Orthorhombic W2CoCu from first principles

This crystal was modelled from W2CoPt (Pmm2) by replacing Pt by Cu.

The geometry is from r2SCAN (500 eV cutoff) under symmetry constraints. Values from the hybrid HSE06 follow a separate relaxation.

Computing times, on virtual CPUs of a shared AMD EPYC server
Method | k-points | One run
r2SCAN | 13×8×8 | 62 s on 1 CPU
r2SCAN+rVV10 | 13×8×8 | 41 s on 1 CPU
HSE06 | 11×7×7 | 47 s on 4 CPUs
One run is the wall time to compute the 4-atom cell from scratch, at fixed geometry with those k-points, plus any analysis of its bands, orbitals and charges, which differs between methods.

The properties listed below are for a state with no moment on Co. The plasma energy is the unscreened one, from the bands' slopes on the Fermi surface, which was sampled on a fine grid of its own, and not on the k-mesh. It is not the plasmon's energy, which is shifted by transitions between bands. Among metals that have been measured, Drude fits to optical data mostly come within 10% of such values for simple and noble metals. They are up to about 40% lower for transition metals and their compounds, and lower still for strongly correlated ones. The mean over directions is a root mean square. Spin-orbit coupling can matter with W: in tests on metals with 5d elements, it lowered the plasma energy by 5% typically and 17% at most. The product ρλ of resistivity and mean free path follows from the Fermi surface alone, which was sampled on a fine grid of its own, and not on the k-mesh. It assumes one mean free path λ for all electrons, and gives neither ρ nor λ by itself. The smaller it is, the less resistivity a thin film's or wire's surfaces add. As a guide to real films it is rough: among metals that have been measured, fits to resistivity against thickness match it for some, and are larger for most, at times tenfold. The mean over directions is a harmonic one. Spin-orbit coupling can matter with W: in tests on W and Pt, it raised ρλ by 10 to 25%. HSE06 tends to make a metal's bands too wide and its moments too large, so a GGA is often nearer to measurement.

{"space_group": "Pmm2 (No. 25)", "abc_angstrom": [2.651, 4.295, 4.65], "angles": [90, 90, 90], "sites": [["Co", "1c", 0.5, 0, 0.5066], ["W", "1a", 0, 0, 0.9859], ["W", "1b", 0, 0.5, 0.3335], ["Cu", "1d", 0.5, 0.5, 0.8199]]}

Property | Method and value
Formation energy (eV/atom) | r2SCAN gives 0.303, HSE06 gives 0.517
Volume per atom (Å³) | r2SCAN gives 13.24, HSE06 gives 13.20
Drude plasma energy (mean over directions), in eV | r2SCAN gives 4.90
Resistivity times mean free path, ρλ (mean over directions), in 10⁻¹⁶ Ω m² | r2SCAN gives 8.85

It has no band gap in r2SCAN, and the states at the Fermi level are mainly W d and Co d. It has none in HSE06 either.

At 0 K, PBEsol in a DFT program finds it unstable against strain. In r2SCAN it is unstable against its elements.